Relaxed structures: Sc5Co2

Films of Sc5Co2 with (001) faces were cut to different thicknesses. Each has the bulk's composition, and bare surfaces. The in-plane lattice was held at the bulk's, and all atoms relaxed.

Sc5Co2 (C2/c), relaxed in PBEsol:
{"group": "C2/c", "cell": {"a": 14.415, "b": 5.837, "c": 6.347, "beta": 96.45}, "sites": [["Co", "8f", 0.1105, 0.2172, 0.5691], ["Sc", "4e", 0, 0.0723, 0.25], ["Sc", "8f", 0.093, 0.3803, 0.9154], ["Sc", "8f", 0.2192, 0.0656, 0.3154]]}

The (001) surface of Sc5Co2 (C2/c), 6.3 Å film, relaxed in r2SCAN:
14
Lattice="5.9049 0 0 -2.9524 7.3443 0 0 0 18.4356" pbc="T T F"
Co 4.563 1.07 6.746
Sc 0.64 5.824 6.685
Sc 3.409 3.587 7.178
Sc -2.528 6.907 7.704
Sc 0.382 2.545 8.129
Co 1.767 4.907 8.5
Sc 3.618 0.773 8.852
Sc -0.665 5.119 9.584
Co 1.185 0.985 9.936
Sc 2.571 3.347 10.307
Sc 2.528 6.33 10.732
Sc -0.457 2.306 11.258
Co -1.611 4.823 11.69
Sc 2.313 0.068 11.751

The (001) surface of Sc5Co2 (C2/c), 6.3 Å film, relaxed in PBEsol:
14
Lattice="5.8374 0 0 -2.9187 7.2073 0 0 0 18.4356" pbc="T T F"
Sc 0.631 5.738 6.695
Co 4.497 1.055 6.768
Sc 3.372 3.499 7.194
Sc -2.482 6.777 7.713
Sc 0.378 2.517 8.123
Co 1.765 4.835 8.525
Sc 3.585 0.751 8.876
Sc -0.666 5.031 9.56
Co 1.154 0.948 9.911
Sc 2.54 3.266 10.313
Sc 2.482 6.213 10.723
Sc -0.454 2.283 11.242
Sc 2.288 0.044 11.741
Co -1.579 4.728 11.668

The (001) surface of Sc5Co2 (C2/c), 9.5 Å film, relaxed in r2SCAN:
21
Lattice="5.9049 0 0 -2.9524 7.3443 0 0 0 21.5894" pbc="T T F"
Co 4.582 1.068 6.675
Sc 0.615 5.723 6.741
Sc 3.427 3.551 7.242
Sc -2.538 6.847 7.679
Sc 0.385 2.515 8.1
Co 1.715 4.9 8.564
Sc 3.677 0.733 8.763
Co 1.265 0.821 9.715
Sc -0.697 5.145 9.678
Sc 2.558 3.288 10.326
Sc 2.552 6.437 10.795
Sc -0.395 2.241 11.263
Sc 2.256 0.385 11.912
Co -1.688 4.708 11.874
Sc 0.724 4.796 12.827
Co 4.668 0.629 13.026
Sc 3.338 3.015 13.489
Sc 3.367 6.027 13.91
Sc 0.474 1.979 14.348
Sc 0.615 7.15 14.848
Co 1.629 4.462 14.915

The (001) surface of Sc5Co2 (C2/c), 9.5 Å film, relaxed in PBEsol:
21
Lattice="5.8374 0 0 -2.9187 7.2073 0 0 0 21.5894" pbc="T T F"
Co 4.516 1.057 6.715
Sc 0.606 5.65 6.751
Sc 3.381 3.482 7.264
Sc -2.489 6.728 7.684
Sc 0.377 2.501 8.105
Co 1.708 4.847 8.6
Sc 3.644 0.717 8.804
Co 1.24 0.81 9.716
Sc -0.698 5.059 9.669
Sc 2.533 3.218 10.335
Sc 2.522 6.317 10.795
Sc -0.386 2.208 11.254
Sc 2.221 0.367 11.921
Co -1.679 4.616 11.874
Sc 0.725 4.709 12.786
Co 4.627 0.579 12.989
Sc 3.295 2.925 13.484
Sc 3.348 5.906 13.905
Sc 0.462 1.944 14.326
Sc 0.606 6.984 14.838
Co 1.598 4.369 14.874

The (001) surface of Sc5Co2 (C2/c), 12.6 Å film, relaxed in r2SCAN:
28
Lattice="5.9049 0 0 -2.9524 7.3443 0 0 0 24.7433" pbc="T T F"
Co 4.571 1.047 6.677
Sc 0.613 5.721 6.742
Sc 3.443 3.53 7.247
Sc -2.535 6.815 7.672
Sc 0.403 2.5 8.069
Co 1.724 4.862 8.552
Sc 3.701 0.727 8.78
Co 1.247 0.804 9.674
Sc -0.681 5.11 9.692
Sc 2.556 3.272 10.337
Sc 2.54 6.381 10.777
Sc -0.371 2.238 11.248
Sc 2.246 0.31 11.819
Co -1.65 4.702 11.92
Co 4.602 0.465 12.824
Sc 0.706 4.856 12.924
Sc 3.323 2.928 13.496
Sc 3.365 6.13 13.966
Sc 0.397 1.894 14.406
Sc 3.634 0.056 15.051
Co 1.705 4.363 15.069
Sc -0.749 4.439 15.963
Co 1.229 0.304 16.191
Sc 2.55 2.666 16.674
Sc 2.535 5.696 17.071
Sc -0.49 1.636 17.496
Sc -0.613 6.789 18.001
Co -1.619 4.119 18.066

The (001) surface of Sc5Co2 (C2/c), 12.6 Å film, relaxed in PBEsol:
28
Lattice="5.8374 0 0 -2.9187 7.2073 0 0 0 24.7433" pbc="T T F"
Co 4.504 1.05 6.727
Sc 0.604 5.658 6.76
Sc 3.396 3.47 7.278
Sc -2.488 6.706 7.685
Sc 0.396 2.497 8.083
Co 1.717 4.819 8.596
Sc 3.668 0.721 8.831
Co 1.22 0.803 9.683
Sc -0.679 5.039 9.691
Sc 2.53 3.213 10.361
Sc 2.51 6.27 10.78
Sc -0.362 2.217 11.251
Sc 2.207 0.305 11.835
Co -1.636 4.624 11.93
Co 4.554 0.446 12.814
Sc 0.712 4.765 12.908
Sc 3.28 2.853 13.492
Sc 3.327 6.008 13.963
Sc 0.389 1.857 14.383
Sc 3.597 0.031 15.052
Co 1.699 4.267 15.06
Sc -0.75 4.349 15.912
Co 1.202 0.251 16.147
Sc 2.523 2.573 16.66
Sc 2.488 5.571 17.058
Sc -0.477 1.6 17.465
Co -1.585 4.02 18.016
Sc -0.604 6.619 17.984

The (001) surface of Sc5Co2 (C2/c), 15.8 Å film, relaxed in r2SCAN:
35
Lattice="5.9049 0 0 -2.9524 7.3443 0 0 0 27.8971" pbc="T T F"
Co 4.575 1.049 6.672
Sc 0.608 5.724 6.735
Sc 3.451 3.532 7.239
Sc -2.543 6.806 7.672
Sc 0.413 2.491 8.06
Co 1.721 4.849 8.543
Sc 3.694 0.73 8.772
Co 1.247 0.772 9.676
Sc -0.678 5.12 9.683
Sc 2.555 3.263 10.339
Sc 2.523 6.361 10.77
Sc -0.374 2.242 11.221
Sc 2.231 0.313 11.831
Co -1.653 4.667 11.905
Co 4.61 0.475 12.783
Sc 0.692 4.811 12.944
Sc 3.322 2.924 13.499
Sc 3.361 6.074 13.949
Sc 0.37 1.88 14.398
Sc 0.692 7.337 14.953
Co 1.658 4.329 15.114
Co 1.3 0.137 15.992
Sc -0.721 4.49 16.066
Sc 2.578 2.561 16.677
Sc 2.523 5.787 17.127
Sc -0.398 1.54 17.558
Co 4.199 4.031 18.222
Sc -0.678 7.027 18.214
Sc 0.742 4.074 19.125
Co 1.721 7.298 19.354
Sc 3.365 2.313 19.838
Sc 3.362 5.342 20.225
Sc 0.498 1.272 20.658
Co 1.623 3.754 21.225
Sc 0.608 6.424 21.162

The (001) surface of Sc5Co2 (C2/c), 15.8 Å film, relaxed in PBEsol:
35
Lattice="5.8374 0 0 -2.9187 7.2073 0 0 0 27.8971" pbc="T T F"
Co 4.506 1.055 6.731
Sc 0.598 5.662 6.763
Sc 3.402 3.475 7.281
Sc -2.496 6.702 7.69
Sc 0.404 2.492 8.084
Co 1.715 4.813 8.597
Sc 3.662 0.727 8.832
Co 1.221 0.785 9.693
Sc -0.677 5.05 9.688
Sc 2.527 3.208 10.372
Sc 2.498 6.257 10.781
Sc -0.368 2.226 11.236
Sc 2.193 0.312 11.853
Co -1.636 4.598 11.921
Co 4.566 0.457 12.784
Sc 0.693 4.737 12.932
Sc 3.281 2.856 13.512
Sc 3.33 5.961 13.949
Sc 0.362 1.858 14.386
Sc 0.693 7.184 14.965
Co 1.647 4.256 15.113
Co 1.282 0.116 15.976
Sc -0.725 4.401 16.044
Sc 2.551 2.488 16.661
Sc 2.498 5.664 17.116
Sc -0.392 1.506 17.525
Co 4.139 3.928 18.204
Sc -0.677 6.872 18.209
Sc 0.743 3.987 19.065
Co 1.715 7.108 19.3
Sc 3.322 2.222 19.813
Sc 3.341 5.219 20.207
Sc 0.483 1.239 20.616
Sc 0.598 6.259 21.134
Co 1.587 3.659 21.166
